HfFeIrMg (F-43m)

HfFeIrMg was modelled from TiFeIrZn (F-43m) by replacing Ti by Hf, then replacing Zn by Mg.

Structure relaxed by r2SCAN in our DFT code. Also run on that structure: PBEsol+SOC (VASP). Relaxed separately: the hybrid HSE06 (our DFT code) and PBEsol (our DFT code).

Computing times, on virtual CPUs of a shared AMD EPYC server
Method | k-points | One run
r2SCAN (our DFT code) | 10×10×10 | 52 s on 1 CPU
PBEsol (our DFT code) | 10×10×10 | 35 s on 1 CPU
PBEsol+SOC (VASP) | 10×10×10 | not given
TM (VASP) | 10×10×10 | not given
r2SCAN+rVV10 (our DFT code) | 10×10×10 | 36 s on 1 CPU
HISS (our DFT code) | 8×8×8 | 68 s on 6 CPUs
HSE06 (our DFT code) | 8×8×8 | 65 s on 6 CPUs
PBEsol+DMFT (w2dynamics) | 16×16×16 | not given
One run is the wall time to compute the 4-atom cell from scratch, at fixed geometry with those k-points, plus any analysis of its bands, orbitals and charges, which differs between methods. DMFT's k-points and times are for primitive cells, which can have fewer atoms, and one run covers its bands and all the iterations of its loop.

r2SCAN tends to overstate a metal's moments. The Fermi velocity is from interpolated bands, which at times puts it 10 to 20% too low. HSE06 tends to make a metal's bands too wide and its moments too large, so a GGA is often nearer to measurement. The density of states is a broadened average over interpolated bands, and can be 20% or more from the value at the Fermi level itself. The spins were started parallel, and another order may lie lower. A review of the runs doubts the highest phonon at Γ from r2SCAN (our DFT code) and HSE06 (our DFT code), as the run may have ended in a false, metastable or unconverged electronic or spin state.

Property | r2SCAN | HSE06 | PBEsol | PBEsol+SOC
Formation energy (eV/atom) | −0.326 | −0.295 | −0.346 | n/a
Spin moment per atom (μB) | 0.44 | 0.51 | 0.17 | 0.19
Volume per atom (Å³) | 15.94 | 16.31 | 15.07 | n/a
Bulk modulus (GPa) | n/a | n/a | 166 | n/a
Density of states at E_F (states/eV per atom) | 1.41 | 1.01 | 1.10 | 1.20
Shear modulus (GPa) | n/a | n/a | 76 | n/a
Debye temperature from elasticity (K) | n/a | n/a | 332 | n/a
Highest phonon at Γ (cm⁻¹) | 296 | 300 | 320 | n/a
Mean Fermi velocity (10⁵ m/s) | 2.2 | n/a | 2.5 | n/a

It has no band gap in r2SCAN, and the states at the Fermi level are mainly Fe d. It has none in HISS or HSE06 either. Dynamical mean-field theory (PBEsol+DMFT in w2dynamics; U = 6.6 eV and J = 0.82 eV on Fe d) describes the paramagnet at 600 K. Such results depend on U and J. The paramagnet is a metal whose quasiparticles are damped, so its mass enhancement is rough. It has a mass enhancement of 1.9 and unscreened d moments of up to 1.1 μB.

At 0 K, r2SCAN finds no imaginary vibration at the zone centre, though HSE06 finds it unstable, with imaginary vibration at the zone centre (down to 117i cm⁻¹).

Cubic, F-43m (No. 216), with a = 6.342 Å
Hf 4a (0, 0, 0)
Fe 4c (1/4, 1/4, 1/4)
Mg 4b (0, 0, 1/2)
Ir 4d (1/4, 1/4, 3/4)